Crystal record: Cs2LiInCl4 (P4mm)

Cs2LiInCl4 was derived from CsAgCl2 (P4/nmm) by replacing 50% of the Ag by Li in an ordered pattern, then replacing Ag by In.

How was it computed?
We optimised the atoms and lattice with plane-wave PBEsol in GPAW, keeping the symmetry. We then ran the hybrid HSE06 (VASP) on the result. For comparison we relaxed it with the machine-learned potential PET-OMat-S.

Computing times, on virtual CPUs of a shared server
Method | k-points | One run
PBEsol (GPAW) | 5×5×3 | 84 s on 2 CPUs
HSE06 (VASP) | 3×3×2 | not given
PET-OMat-S | n/a | under 1 s on 1 CPU
One run is the wall time to compute the 8-atom cell from scratch, at fixed geometry with those k-points, plus any analysis of its bands, orbitals and charges, which differs between methods.

An atom moved by 0.9 Å as the cell relaxed, so its bonds may not be those that it was built with. The HSE06 k-mesh misses a band edge, which was reached by a step of 0.10 eV along the PBEsol bands.

What does the calculation predict?
Band gap (eV): PBEsol gives 2.87, HSE06 gives 3.79
Formation energy (eV/atom): PBEsol gives −1.656, PET-OMat-S gives −1.775
Volume per atom (Å³): PBEsol gives 34.10, PET-OMat-S gives 37.41
Harmonic-mean electron mass (m_e): PBEsol gives 0.566
Harmonic-mean hole mass (m_e): PBEsol gives 2.87

In PBEsol the gap is indirect; the valence edge is mainly Cl p and In s; the conduction edge is mainly In p.

What is known of its stability?
At 0 K, PET-OMat-S finds it unstable, with imaginary vibration at the zone centre (down to 31i cm⁻¹).

Where are the atoms?
Tetragonal, P4mm (No. 99), with a = 4.887 Å, c = 11.420 Å
Cl 1a (0, 0, 0.6774), 1b (1/2, 1/2, 0.3967), 2c (0, 1/2, 0.9395)
Li 1a (0, 0, 0.8833)
In 1b (1/2, 1/2, 0.0787)
Cs 1b (1/2, 1/2, 0.6997), 1a (0, 0, 0.3851)

In has 4 Cl at 2.92 Å.